Relaxed structures: In5P4As

In In5P4As, every In atom was replaced by Al or Ga. Each began in the structure of In5P4As, and the atoms and the lattice relaxed within its symmetry.

In5P4As (I-4m2), relaxed in r2SCAN (our DFT code):
{"group": "I-4m2", "cell": {"a": 4.207, "c": 29.7}, "sites": [["As", "2c", 0, 0.5, 0.25], ["In", "2b", 0, 0, 0.5], ["In", "4e", 0, 0, 0.0986], ["In", "4e", 0, 0, 0.3026], ["P", "4f", 0, 0.5, 0.0493], ["P", "4f", 0, 0.5, 0.648]]}

In5P4As (I-4m2), relaxed in PBEsol (our DFT code):
{"group": "I-4m2", "cell": {"a": 4.189, "c": 29.545}, "sites": [["As", "2c", 0, 0.5, 0.25], ["In", "2b", 0, 0, 0.5], ["In", "4e", 0, 0, 0.0985], ["In", "4e", 0, 0, 0.3028], ["P", "4f", 0, 0.5, 0.0493], ["P", "4f", 0, 0.5, 0.6479]]}

In5P4As (I-4m2), relaxed in r2SCAN+SOC (our DFT code):
{"group": "I-4m2", "cell": {"a": 4.206, "c": 29.691}, "sites": [["As", "2c", 0, 0.5, 0.25], ["In", "2b", 0, 0, 0.5], ["In", "4e", 0, 0, 0.0986], ["In", "4e", 0, 0, 0.3026], ["P", "4f", 0, 0.5, 0.0493], ["P", "4f", 0, 0.5, 0.648]]}

In5P4As (I-4m2), relaxed in LDA (CP2K):
{"group": "I-4m2", "cell": {"a": 4.162, "c": 29.355}, "sites": [["As", "2c", 0, 0.5, 0.25], ["In", "2b", 0, 0, 0.5], ["In", "4e", 0, 0, 0.0985], ["In", "4e", 0, 0, 0.3027], ["P", "4f", 0, 0.5, 0.0493], ["P", "4f", 0, 0.5, 0.6479]]}

Al5P4As (I-4m2), relaxed in PBEsol (our DFT code):
{"group": "I-4m2", "cell": {"a": 3.898, "c": 27.536}, "sites": [["Al", "2b", 0, 0, 0.5], ["Al", "4e", 0, 0, 0.0985], ["Al", "4e", 0, 0, 0.3028], ["As", "2c", 0, 0.5, 0.25], ["P", "4f", 0, 0.5, 0.0493], ["P", "4f", 0, 0.5, 0.6478]]}

Ga5P4As (I-4m2), relaxed in r2SCAN (our DFT code):
{"group": "I-4m2", "cell": {"a": 3.885, "c": 27.461}, "sites": [["As", "2c", 0, 0.5, 0.25], ["Ga", "2b", 0, 0, 0.5], ["Ga", "4e", 0, 0, 0.0986], ["Ga", "4e", 0, 0, 0.3028], ["P", "4f", 0, 0.5, 0.0493], ["P", "4f", 0, 0.5, 0.6479]]}

Ga5P4As (I-4m2), relaxed in PBEsol (our DFT code):
{"group": "I-4m2", "cell": {"a": 3.877, "c": 27.397}, "sites": [["As", "2c", 0, 0.5, 0.25], ["Ga", "2b", 0, 0, 0.5], ["Ga", "4e", 0, 0, 0.0985], ["Ga", "4e", 0, 0, 0.3029], ["P", "4f", 0, 0.5, 0.0493], ["P", "4f", 0, 0.5, 0.6478]]}

Ga5P4As (I-4m2), relaxed in r2SCAN+SOC (our DFT code):
{"group": "I-4m2", "cell": {"a": 3.885, "c": 27.46}, "sites": [["As", "2c", 0, 0.5, 0.25], ["Ga", "2b", 0, 0, 0.5], ["Ga", "4e", 0, 0, 0.0986], ["Ga", "4e", 0, 0, 0.3028], ["P", "4f", 0, 0.5, 0.0493], ["P", "4f", 0, 0.5, 0.6479]]}

Ga5P4As (I-4m2), relaxed in LDA (CP2K):
{"group": "I-4m2", "cell": {"a": 3.851, "c": 27.218}, "sites": [["As", "2c", 0, 0.5, 0.25], ["Ga", "2b", 0, 0, 0.5], ["Ga", "4e", 0, 0, 0.0985], ["Ga", "4e", 0, 0, 0.303], ["P", "4f", 0, 0.5, 0.0492], ["P", "4f", 0, 0.5, 0.6478]]}
